Relaxed structures: In2Ga2As3Sb

Films of In2Ga2As3Sb with (010) faces were cut to different thicknesses. Each has the bulk's composition, and bare surfaces. Indices refer to the conventional cell of the ordered crystal (Cm). On the hexagonal axes of the simpler crystal in which As and Sb aren't told apart, (010) is of the type {11-20}. The in-plane lattice was held at the bulk's, and all atoms relaxed.

In2Ga2As3Sb (Cm), relaxed in r2SCAN (VASP):
{"group": "Cm", "cell": {"a": 14.166, "b": 4.242, "c": 7.363, "beta": 99.97}, "sites": [["As", "2a", 0.0045, 0, 0.9963], ["As", "2a", 0.0087, 0.5, 0.5067], ["As", "2a", 0.242, 0, 0.7485], ["Ga", "2a", 0.0532, 0.5, 0.1843], ["Ga", "2a", 0.0652, 0, 0.6874], ["In", "2a", 0.3151, 0.5, 0.9252], ["In", "2a", 0.3197, 0, 0.455], ["Sb", "2a", 0.2415, 0.5, 0.2466]]}

In2Ga2As3Sb (Cm), relaxed in PBEsol (Quantum ESPRESSO):
{"group": "Cm", "cell": {"a": 14.111, "b": 4.223, "c": 7.344, "beta": 99.96}, "sites": [["As", "2a", 0.0051, 0, 0.9964], ["As", "2a", 0.0091, 0.5, 0.5066], ["As", "2a", 0.2419, 0, 0.7486], ["Ga", "2a", 0.0524, 0.5, 0.184], ["Ga", "2a", 0.0644, 0, 0.687], ["In", "2a", 0.3157, 0.5, 0.9257], ["In", "2a", 0.3202, 0, 0.4555], ["Sb", "2a", 0.2411, 0.5, 0.2462]]}

The (010) surface of In2Ga2As3Sb (Cm), 4.2 Å film, relaxed in r2SCAN (VASP):
16
Lattice="7.3632 -0.0023 0 -2.4495 13.9536 0 0 0 15.1124" pbc="T T F"
Sb 3.838 10.711 5.865
As 1.387 3.726 6.272
As 3.881 0.08 6.414
As -0.988 6.95 6.461
In -1.394 9.447 7.193
Ga 3.521 12.999 7.159
Ga 1.076 5.916 7.3
In 3.423 2.49 7.379
In 2.198 9.466 7.734
Ga -0.148 12.893 7.812
In -0.169 2.471 7.919
Ga 4.746 6.023 7.954
As 2.656 7.057 8.698
As -2.212 13.926 8.651
As 0.162 10.703 8.84
Sb 5.063 3.734 9.247

The (010) surface of In2Ga2As3Sb (Cm), 4.2 Å film, relaxed in PBEsol (Quantum ESPRESSO):
16
Lattice="7.3438 -0.0003 0 -2.4392 13.8984 0 0 0 15.1124" pbc="T T F"
Sb 3.832 10.671 5.883
As 1.383 3.709 6.253
As 3.874 0.08 6.391
As -0.978 6.93 6.431
In -1.389 9.409 7.207
Ga 3.515 12.95 7.178
Ga 1.075 5.892 7.305
In 3.408 2.476 7.377
In 2.188 9.426 7.736
Ga -0.145 12.842 7.807
In -0.17 2.46 7.905
Ga 4.735 6.001 7.934
As 2.654 7.029 8.721
As -2.198 13.879 8.681
As 0.164 10.658 8.859
Sb 5.052 3.722 9.229

The (010) surface of In2Ga2As3Sb (Cm), 6.3 Å film, relaxed in r2SCAN (VASP):
24
Lattice="7.3632 -0.0023 0 -2.4495 13.9536 0 0 0 17.2248" pbc="T T F"
Sb 3.622 10.563 6.019
As 1.138 3.626 6.201
As -1.098 6.867 6.402
As 1.184 13.797 6.402
In 3.388 2.434 6.761
In -1.287 9.457 6.805
Ga 1.101 5.937 6.996
Ga 3.449 13.024 6.965
As 0.161 0.028 8.612
In 0.284 2.737 8.612
Sb 5.04 3.719 8.612
Ga 5.193 6.368 8.612
As 2.689 7.006 8.612
In 2.64 9.717 8.612
As 0.169 10.689 8.612
Ga 0.165 13.189 8.612
Ga 1.101 5.937 10.229
Ga 3.449 13.024 10.26
In -1.287 9.457 10.42
In 3.388 2.434 10.463
As -1.098 6.867 10.823
As 1.184 13.797 10.823
As 1.138 3.626 11.024
Sb 3.622 10.563 11.206

The (010) surface of In2Ga2As3Sb (Cm), 6.3 Å film, relaxed in PBEsol (Quantum ESPRESSO):
24
Lattice="7.3438 -0.0003 0 -2.4392 13.8984 0 0 0 17.2248" pbc="T T F"
Sb 3.608 10.523 6.034
As 1.124 3.608 6.198
As -1.101 6.828 6.391
As 1.182 13.732 6.394
In 3.369 2.418 6.787
In -1.297 9.41 6.825
Ga 1.103 5.916 7.011
Ga 3.447 12.976 6.988
As 0.18 0.042 8.612
In 0.295 2.744 8.612
Sb 5.028 3.714 8.612
Ga 5.203 6.361 8.612
As 2.701 6.986 8.612
In 2.644 9.688 8.612
As 0.172 10.646 8.612
Ga 0.188 13.146 8.612
Ga 1.103 5.916 10.214
Ga 3.447 12.976 10.237
In 3.369 2.418 10.438
In -1.297 9.41 10.399
As -1.101 6.828 10.834
As 1.182 13.732 10.831
As 1.124 3.608 11.027
Sb 3.608 10.523 11.19

The (010) surface of In2Ga2As3Sb (Cm), 8.4 Å film, relaxed in r2SCAN (VASP):
32
Lattice="7.3632 -0.0023 0 -2.4495 13.9536 0 0 0 19.3372" pbc="T T F"
Sb 3.653 10.611 5.864
As 1.157 3.63 6.112
As -1.146 6.86 6.499
As 1.219 13.798 6.467
In 3.346 2.428 6.887
In -1.401 9.445 6.954
Ga 1.033 5.864 7.1
Ga 3.461 12.973 7.056
In 2.494 9.615 8.272
In 0.212 2.665 8.406
As 0.158 0.004 8.64
Ga 5.042 6.295 8.599
As 2.58 6.963 8.648
Ga 0.128 13.141 8.589
Sb 4.996 3.654 8.737
As 0.109 10.647 8.705
As 1.333 3.67 10.632
Sb 3.772 10.631 10.601
Ga 1.353 6.164 10.748
As -1.067 6.981 10.697
Ga 3.817 13.271 10.738
As 1.355 13.94 10.689
In -1.013 9.641 10.931
In 3.718 2.638 11.065
Ga -0.192 12.841 12.237
Ga 4.686 5.996 12.281
In -0.176 2.468 12.384
In 2.121 9.405 12.45
As -2.371 13.836 12.839
As 2.444 6.821 12.87
As -0.068 10.607 13.225
Sb 4.878 3.634 13.474

The (010) surface of In2Ga2As3Sb (Cm), 8.4 Å film, relaxed in PBEsol (Quantum ESPRESSO):
32
Lattice="7.3438 -0.0003 0 -2.4392 13.8984 0 0 0 19.3372" pbc="T T F"
Sb 3.647 10.569 5.871
As 1.155 3.61 6.101
As -1.145 6.831 6.493
As 1.218 13.741 6.466
In 3.33 2.417 6.929
In -1.412 9.405 6.995
Ga 1.031 5.835 7.115
Ga 3.454 12.914 7.08
In 2.486 9.578 8.259
In 0.21 2.657 8.39
As 0.167 0.008 8.648
Ga 5.038 6.281 8.602
Ga 0.14 13.096 8.596
As 2.584 6.94 8.654
As 0.113 10.606 8.73
Sb 4.985 3.646 8.763
As 1.332 3.656 10.607
Sb 3.766 10.595 10.574
Ga 1.36 6.147 10.741
As -1.053 6.957 10.689
Ga 3.819 13.231 10.735
As 1.364 13.889 10.684
In -1.01 9.606 10.947
In 3.706 2.629 11.078
Ga -0.189 12.784 12.223
In -0.192 2.456 12.342
Ga 4.674 5.964 12.257
In 2.11 9.366 12.408
As -2.365 13.781 12.845
As 2.438 6.792 12.871
As -0.064 10.56 13.236
Sb 4.867 3.619 13.466

The (010) surface of In2Ga2As3Sb (Cm), 10.6 Å film, relaxed in r2SCAN (VASP):
40
Lattice="7.3632 -0.0023 0 -2.4495 13.9536 0 0 0 21.4496" pbc="T T F"
Sb 3.606 10.597 5.902
As 1.078 3.608 6.155
As -1.151 6.841 6.502
As 1.175 13.758 6.484
In 3.29 2.391 6.776
In -1.412 9.425 6.871
Ga 1.026 5.855 7.116
Ga 3.427 12.966 7.079
In 2.512 9.621 8.362
In 0.186 2.663 8.497
Sb 4.976 3.669 8.526
Ga 5.062 6.298 8.632
As 0.107 10.647 8.581
Ga 0.1 13.122 8.629
As 2.596 6.957 8.668
As -2.321 13.947 8.683
In 3.662 2.576 10.725
As 1.269 3.651 10.725
Ga 1.35 6.157 10.725
As -1.076 6.957 10.725
In -0.996 9.61 10.725
Sb 3.743 10.573 10.725
Ga 3.743 13.229 10.725
As 1.268 13.879 10.725
Ga 5.062 6.298 12.818
As 2.596 6.957 12.782
Ga 0.1 13.122 12.82
As -2.321 13.947 12.766
Sb 4.976 3.669 12.924
As 0.107 10.647 12.868
In 0.186 2.663 12.952
In 2.512 9.621 13.088
Ga 1.026 5.855 14.333
Ga 3.427 12.966 14.371
In -1.412 9.425 14.578
In 3.29 2.391 14.674
As -1.151 6.841 14.948
As 1.175 13.758 14.965
As 1.078 3.608 15.294
Sb 3.606 10.597 15.547

The (010) surface of In2Ga2As3Sb (Cm), 10.6 Å film, relaxed in PBEsol (Quantum ESPRESSO):
40
Lattice="7.3438 -0.0003 0 -2.4392 13.8984 0 0 0 21.4496" pbc="T T F"
Sb 3.592 10.556 5.925
As 1.064 3.59 6.16
As -1.152 6.799 6.502
As 1.18 13.693 6.487
In 3.265 2.372 6.81
In -1.425 9.375 6.903
Ga 1.025 5.829 7.143
Ga 3.427 12.912 7.116
In 2.509 9.593 8.372
In 0.187 2.662 8.503
Sb 4.959 3.658 8.534
Ga 5.055 6.282 8.641
As 0.106 10.604 8.588
Ga 0.114 13.077 8.637
As 0.145 0.003 8.695
As 2.601 6.939 8.677
In 3.652 2.566 10.725
As 1.266 3.642 10.725
Ga 1.356 6.142 10.725
As -1.065 6.927 10.725
In -0.994 9.568 10.725
Sb 3.736 10.538 10.725
Ga 3.746 13.19 10.725
As 1.28 13.824 10.725
As 0.145 0.003 12.754
Ga 5.055 6.282 12.809
As 2.601 6.939 12.773
Ga 0.114 13.077 12.813
In 0.187 2.662 12.946
Sb 4.959 3.658 12.916
As 0.106 10.604 12.861
In 2.509 9.593 13.077
Ga 1.025 5.829 14.306
Ga 3.427 12.912 14.334
In -1.425 9.375 14.546
In 3.265 2.372 14.64
As -1.152 6.799 14.947
As 1.18 13.693 14.963
As 1.064 3.59 15.29
Sb 3.592 10.556 15.525
